Cubic KNaCdSn from first principles

KNaCdSn was modelled from KNaCaSn (F-43m) by replacing Ca by Cd.

Method
r2SCAN: meta-GGA DFT (VASP), gave the structure
PBEsol: plane-wave DFT (Quantum ESPRESSO), relaxed for itself
PET-OMat-S: machine-learned potential, relaxed for itself
TASK: meta-GGA DFT (VASP), at the r2SCAN geometry

Computing times, on virtual CPUs of a shared Intel Xeon server
Method | k-points | One run
r2SCAN (VASP) | 8×8×8 | not given
PBEsol (Quantum ESPRESSO) | 8×8×8 | 2.1 min on 2 CPUs
MS2 (VASP) | 8×8×8 | not given
TASK (VASP) | 8×8×8 | not given
HSE06 (VASP) | 8×8×8 | not given
PET-OMat-S | n/a | 1 s on 1 CPU
One run is the wall time to compute the 4-atom cell from scratch, at fixed geometry with those k-points, plus any analysis of its bands, orbitals and charges, which differs between methods. HSE06 (VASP) takes its exact exchange from every second k-point along each axis.

TASK is a meta-GGA for band gaps, whose exchange depends strongly on the kinetic energy density, with LDA correlation. The density of states is a broadened average over interpolated bands, and can be 20% or more from the value at the Fermi level itself.

Properties
Property | Method and value
Formation energy (eV/atom) | r2SCAN gives −0.205, PBEsol gives −0.148, PET-OMat-S gives −0.138
Volume per atom (Å³) | r2SCAN gives 27.01, PBEsol gives 26.05, PET-OMat-S gives 28.35
Bulk modulus (GPa) | PBEsol gives 26, PET-OMat-S gives 20
Density of states at E_F (states/eV per atom) | r2SCAN gives 0.08, PBEsol gives 0.13, TASK gives 0.01
Shear modulus (GPa) | PBEsol gives 15, PET-OMat-S gives 7
Debye temperature from elasticity (K) | PBEsol gives 199, PET-OMat-S gives 140
Highest phonon at Γ (cm⁻¹) | PBEsol gives 163, PET-OMat-S gives 150

It has no band gap in r2SCAN. It has none in HSE06 either.

Stability
At 0 K, PBEsol finds no imaginary vibration at the zone centre.

Structure
data_KNaCdSn
_symmetry_space_group_name_H-M 'F-43m'
_symmetry_Int_Tables_number 216
_cell_length_a 7.56
_cell_length_b 7.56
_cell_length_c 7.56
_cell_angle_alpha 90
_cell_angle_beta 90
_cell_angle_gamma 90
loop_
_atom_site_label
_atom_site_fract_x
_atom_site_fract_y
_atom_site_fract_z
Na1 0.25 0.25 0.25
K1 0 0 0
Cd1 0.25 0.25 0.75
Sn1 0 0 0.5